Computed properties of Ti3Mn (Immm)

Ti3Mn was derived from Ti3Ru (Immm) by replacing Ru by Mn.

Method
The geometry is from r2SCAN (our DFT code, 500 eV cutoff) under symmetry constraints. Values from the hybrid HSE06 (our DFT code) and PBEsol (our DFT code) follow a separate relaxation.

Computing times, on virtual CPUs of a shared AMD EPYC server
Method | k-points | One run
r2SCAN (our DFT code) | 12×12×12 | 59 s on 1 CPU
PBEsol (our DFT code) | 12×12×12 | 49 s on 1 CPU
r2SCAN+rVV10 (our DFT code) | 12×12×12 | 46 s on 1 CPU
HSEsol (our DFT code) | 10×10×10 | 56 s on 6 CPUs
HSE06 (our DFT code) | 10×10×10 | 60 s on 6 CPUs
RPA@r2SCAN (VASP) | n/a | not given
One run is the wall time to compute the 4-atom cell from scratch, at fixed geometry with those k-points, plus any analysis of its bands, orbitals and charges, which differs between methods. The RPA's time for a cell covers about twenty starts of its program, on the primitive cell and several k-meshes, which count as one run.

The properties listed below are for a state with no moment on Mn. The formation energy's elemental references include antiferromagnetic fcc Mn. HSE06 tends to make a metal's bands too wide and its moments too large, so a GGA is often nearer to measurement. The density of states is a broadened average over interpolated bands, and can be 20% or more from the value at the Fermi level itself.

Structure
The crystal is orthorhombic (Immm). Its primitive cell in extended XYZ format, in Å:
4
Lattice="-3.048 0 0 0 4.4372 0 1.524 -2.2186 -4.479" pbc="T T T"
Ti 0 0 0
Ti 0 2.219 -1.911
Ti -1.524 0 -2.568
Mn -1.524 2.219 0

Stability
At 0 K, r2SCAN finds no imaginary vibration at the zone centre. The RPA's numerical error is about 5 meV per atom in a crystal with a clear gap and 15 in one without, or at times three times that, so it doesn't resolve smaller differences. Its formation energies count from magnetic elements whose own energies can be 0.1 to 0.2 eV per atom off. In RPA@r2SCAN (VASP), at the r2SCAN geometry, this crystal's formation energy from the elements is −0.118 eV/atom.

Properties
Property | r2SCAN | HSE06 | PBEsol
Formation energy (eV/atom) | −0.080 | 0.194 | −0.172
Volume per atom (Å³) | 15.14 | 15.08 | 14.68
Bulk modulus (GPa) | n/a | n/a | 145
Density of states at E_F (states/eV per atom) | 0.71 | 0.45 | 0.94
Shear modulus (GPa) | n/a | n/a | 67
Debye temperature from elasticity (K) | n/a | n/a | 469

It has no band gap in r2SCAN, and the states at the Fermi level are mainly Ti d. It has none in HSEsol or HSE06 either.